Relaxed structures: SnSe

Biaxial strain was applied to SnSe in the (010) plane. Positive strain is tensile. The atoms and the rest of the lattice relaxed, so that the only stress is the imposed one.

SnSe (Cmcm), unstable to distortion according to a learned potential, relaxed in rev-vdW-DF2 (VASP):
{"group": "Cmcm", "cell": {"a": 4.264, "b": 11.759, "c": 4.273}, "sites": [["Se", "4c", 0, 0.3584, 0.25], ["Sn", "4c", 0, 0.1253, 0.25]]}

SnSe (Cmcm), -0.8% biaxial strain in the (010) plane, relaxed in rev-vdW-DF2 (VASP):
{"group": "Cmcm", "cell": {"a": 4.23, "b": 11.782, "c": 4.239}, "sites": [["Se", "4c", 0, 0.3573, 0.25], ["Sn", "4c", 0, 0.1241, 0.25]]}

SnSe (Cmcm), +0.8% biaxial strain in the (010) plane, relaxed in rev-vdW-DF2 (VASP):
{"group": "Cmcm", "cell": {"a": 4.298, "b": 11.737, "c": 4.307}, "sites": [["Se", "4c", 0, 0.3593, 0.25], ["Sn", "4c", 0, 0.1263, 0.25]]}

SnSe (Cmcm), +1.6% biaxial strain in the (010) plane, relaxed in rev-vdW-DF2 (VASP):
{"group": "Cmcm", "cell": {"a": 4.332, "b": 11.717, "c": 4.342}, "sites": [["Se", "4c", 0, 0.36, 0.25], ["Sn", "4c", 0, 0.1272, 0.25]]}

SnSe (Cmcm), +1.6% biaxial strain in the (010) plane, relaxed in r2SCAN+rVV10 (VASP):
{"group": "Cmcm", "cell": {"a": 4.319, "b": 11.762, "c": 4.301}, "sites": [["Se", "4c", 0, 0.3565, 0.75], ["Sn", "4c", 0, 0.1276, 0.75]]}

SnSe (Cmcm), +1.6% biaxial strain in the (010) plane, other dimensions held, relaxed in rev-vdW-DF2 (VASP):
{"group": "Cmcm", "cell": {"a": 4.332, "b": 11.759, "c": 4.342}, "sites": [["Se", "4c", 0, 0.3596, 0.25], ["Sn", "4c", 0, 0.1274, 0.25]]}
